Relaxed structures: CoTiSn

Biaxial strain was applied to CoTiSn in the (10-10) plane. Positive strain is tensile. The atoms and the rest of the lattice relaxed, so that the only stress is the imposed one.

CoTiSn (P63/mmc), +0.5% biaxial strain in the (10-10) plane, relaxed in PBE (VASP):
{"group": "Cmcm", "cell": {"a": 4.457, "b": 7.642, "c": 5.561}, "sites": [["Co", "4c", 0, 0.3308, 0.75], ["Sn", "4c", 0, 0.3345, 0.25], ["Ti", "4a", 0, 0, 0]]}

CoTiSn (P63/mmc), +1% biaxial strain in the (10-10) plane, relaxed in PBE (VASP):
{"group": "Cmcm", "cell": {"a": 4.479, "b": 7.604, "c": 5.588}, "sites": [["Co", "4c", 0, 0.3283, 0.25], ["Sn", "4c", 0, 0.3356, 0.75], ["Ti", "4a", 0, 0, 0]]}

CoTiSn (P63/mmc), +1.5% biaxial strain in the (10-10) plane, relaxed in PBE (VASP):
{"group": "Cmcm", "cell": {"a": 4.502, "b": 7.567, "c": 5.616}, "sites": [["Co", "4c", 0, 0.3257, 0.75], ["Sn", "4c", 0, 0.3367, 0.25], ["Ti", "4a", 0, 0, 0]]}

CoTiSn (P63/mmc), +1.5% biaxial strain in the (10-10) plane, other dimensions held, relaxed in PBE (VASP):
{"group": "Cmcm", "cell": {"a": 4.502, "b": 7.682, "c": 5.616}, "sites": [["Co", "4c", 0, 0.3294, 0.75], ["Sn", "4c", 0, 0.3351, 0.25], ["Ti", "4a", 0, 0, 0]]}
